Relaxed structures: GeS

Biaxial strain was applied to GeS in the (0001) plane. Positive strain is tensile. The atoms and the rest of the lattice relaxed, so that the only stress is the imposed one.

GeS (R3m), -1.5% biaxial strain in the (0001) plane, relaxed in LDA (VASP):
{"group": "R3m", "cell": {"a": 3.681, "c": 9.518}, "sites": [["Ge", "3a", 0, 0, 0.0015], ["S", "3a", 0, 0, 0.4775]]}

GeS (R3m), -0.75% biaxial strain in the (0001) plane, relaxed in LDA (VASP):
{"group": "R3m", "cell": {"a": 3.709, "c": 9.439}, "sites": [["Ge", "3a", 0, 0, 0.999], ["S", "3a", 0, 0, 0.522]]}

GeS (R3m), +0.75% biaxial strain in the (0001) plane, relaxed in LDA (VASP):
{"group": "R3m", "cell": {"a": 3.765, "c": 9.287}, "sites": [["Ge", "3a", 0, 0, 0.0002], ["S", "3a", 0, 0, 0.4788]]}

GeS (R3m), +1.5% biaxial strain in the (0001) plane, relaxed in LDA (VASP):
{"group": "R3m", "cell": {"a": 3.793, "c": 9.212}, "sites": [["Ge", "3a", 0, 0, 0.0003], ["S", "3a", 0, 0, 0.5207]]}

GeS (R3m), +1.5% biaxial strain in the (0001) plane, other dimensions held, relaxed in LDA (VASP):
{"group": "R3m", "cell": {"a": 3.793, "c": 9.363}, "sites": [["Ge", "3a", 0, 0, 0.9982], ["S", "3a", 0, 0, 0.5228]]}
